Relaxed structures: AlNbO4

In AlNbO4, one O atom in 16 was replaced by N, F or P. All runs used one cell of 24 atoms, in which the atoms and the lattice relaxed.

N substituting for O in AlNbO4 (F-43m), 1 in 16, spin-polarized, relaxed in r2SCAN:
{"group": "R3m", "cell": {"a": 11.722, "c": 14.422}, "sites": [["Al", "3a", 0, 0, 0.0052], ["Al", "9b", 0.001, 0.5005, 0.9989], ["N", "3a", 0, 0, 0.8776], ["Nb", "3a", 0, 0, 0.7455], ["Nb", "9b", 0.1675, 0.335, 0.0837], ["O", "9b", 0.0814, 0.1628, 0.0446], ["O", "9b", 0.1682, 0.3364, 0.211], ["O", "9b", 0.1729, 0.0864, 0.7068], ["O", "18c", 0.0038, 0.251, 0.3728]]}

N substituting for O in AlNbO4 (F-43m), 1 in 16, spin-polarized, relaxed in PBEsol:
{"group": "R3m", "cell": {"a": 11.739, "c": 14.42}, "sites": [["Al", "3a", 0, 0, 0.0043], ["Al", "9b", 0.0013, 0.5006, 0.9992], ["N", "3a", 0, 0, 0.8767], ["Nb", "3a", 0, 0, 0.7454], ["Nb", "9b", 0.1673, 0.3347, 0.0836], ["O", "9b", 0.0816, 0.1631, 0.0441], ["O", "9b", 0.1678, 0.3357, 0.2109], ["O", "9b", 0.1728, 0.0864, 0.7071], ["O", "18c", 0.0034, 0.2508, 0.3732]]}

F substituting for O in AlNbO4 (F-43m), 1 in 16, spin-polarized, relaxed in r2SCAN:
{"group": "R3m", "cell": {"a": 11.794, "c": 14.303}, "sites": [["Al", "3a", 0, 0, 0.0103], ["Al", "9b", 0.0013, 0.5007, 0.9998], ["F", "3a", 0, 0, 0.8878], ["Nb", "3a", 0, 0, 0.7426], ["Nb", "9b", 0.1677, 0.3354, 0.0823], ["O", "9b", 0.0818, 0.1637, 0.0404], ["O", "9b", 0.167, 0.3339, 0.2104], ["O", "9b", 0.1765, 0.0883, 0.7089], ["O", "18c", 0.0032, 0.249, 0.3723]]}

F substituting for O in AlNbO4 (F-43m), 1 in 16, spin-polarized, relaxed in PBEsol:
{"group": "R3m", "cell": {"a": 11.795, "c": 14.332}, "sites": [["Al", "3a", 0, 0, 0.0108], ["Al", "9b", 0.0008, 0.5004, 0.9996], ["F", "3a", 0, 0, 0.8876], ["Nb", "3a", 0, 0, 0.7438], ["Nb", "9b", 0.1678, 0.3357, 0.0823], ["O", "9b", 0.0821, 0.1641, 0.0406], ["O", "9b", 0.1674, 0.3349, 0.2102], ["O", "9b", 0.1749, 0.0875, 0.7086], ["O", "18c", 0.0032, 0.2494, 0.3723]]}

P substituting for O in AlNbO4 (F-43m), 1 in 16, spin-polarized, relaxed in r2SCAN:
24
Lattice="-0.0649 8.185 0.0197 0.0649 0.0197 8.185 8.062 -0.0653 0.0653" pbc="T T T"
Al 7.949 8.062 0.354
O 5.058 3.399 0.701
O 6.829 0.978 0.996
O 2.826 5.167 0.959
O 0.873 7.376 1.515
Nb 5.794 2.204 1.896
Nb 1.965 6.114 2.276
O 4.408 1.346 2.754
O 6.829 3.104 3.122
O 0.97 4.952 3.291
O 3.216 6.959 3.328
Al 4.175 0.109 3.991
Al 8.014 3.766 4.223
P 6.33 7.729 4.576
O 0.938 2.604 4.909
O 3.281 0.792 5.326
O 7.197 4.628 5.518
Nb 2.03 1.843 6.171
Nb 6.283 5.994 6.311
O 4.647 5.407 6.898
O 2.89 3.161 7.118
O 1.035 0.829 7.333
O 7.197 6.787 7.676
Al 3.873 4.291 8.013

P substituting for O in AlNbO4 (F-43m), 1 in 16, spin-polarized, relaxed in PBEsol:
24
Lattice="-0.0687 8.2163 0.0182 0.0687 0.0182 8.2163 8.107 -0.069 0.069" pbc="T T T"
Al 7.992 8.095 0.345
O 5.107 3.385 0.73
O 6.878 0.964 1.031
O 2.871 5.169 0.979
O 0.877 7.361 1.473
Nb 5.839 2.189 1.926
Nb 1.973 6.122 2.264
O 4.443 1.342 2.773
O 6.878 3.084 3.151
O 0.974 4.96 3.271
O 3.191 6.996 3.327
Al 4.17 0.105 4.01
Al 8.061 3.788 4.237
P 6.313 7.751 4.598
O 0.946 2.66 4.97
O 3.26 0.806 5.336
O 7.232 4.69 5.502
Nb 2.042 1.869 6.209
Nb 6.305 6.025 6.324
O 4.694 5.405 6.944
O 2.94 3.154 7.162
O 1.043 0.862 7.371
O 7.232 6.847 7.66
Al 3.928 4.282 8.067
